Crystal record: CoIn3Sb3 (Fmm2)

CoIn3Sb3 was built from CuIn3Sb3 (Fmm2; itself made from In by substitution) by replacing Cu by Co.

We optimised the atoms and lattice with plane-wave PBEsol in VASP, keeping the symmetry. For comparison we relaxed it with the machine-learned potential PET-OMat-S.

Computing times, on virtual CPUs of a shared Intel Xeon server
Method | k-points | One run
PBEsol (VASP) | 12×12×12 | 5.7 min on 16 CPUs
PET-OMat-S | n/a | under 1 s on 1 CPU
One run is the wall time to compute the 7-atom cell from scratch, at fixed geometry with those k-points, plus any analysis of its bands, orbitals and charges, which differs between methods.

A machine-learned potential finds that this structure, once disturbed, distorts and gains at least 156 meV per atom. The relaxed crystal lies within 0.1 Å of the higher symmetry I4mm. In a test of crystals so near a higher symmetry, about one in twenty had stopped over 1 meV per atom short of its minimum. The density of states is a broadened average over interpolated bands, and can be 20% or more from the value at the Fermi level itself. The spins were started parallel, and another order may lie lower.

The crystal is orthorhombic (Fmm2). Its primitive cell in extended XYZ format, in Å:
7
Lattice="2.2028 2.2107 0 -2.2028 2.2107 0 2.2028 0 16.4484" pbc="T T T"
Co 2.203 2.211 9.343
In 0 2.211 16.319
In 0 2.211 10.893
In 0 2.211 7.807
Sb 2.203 2.211 13.622
Sb 2.203 2.211 5.228
Sb 0 2.211 2.582

At 0 K, PET-OMat-S finds it unstable, with imaginary vibration at the zone centre (down to 53i cm⁻¹). In PBEsol it is unstable against its elements.

Property | PBEsol | PET-OMat-S
Formation energy (eV/atom) | 0.163 | 0.193
Spin moment per atom (μB) | 0.10 | n/a
Volume per atom (Å³) | 22.89 | 24.28
Density of states at E_F (states/eV per atom) | 0.61 | n/a

It has no band gap in PBEsol, and the states at the Fermi level are mainly Co d and Sb p.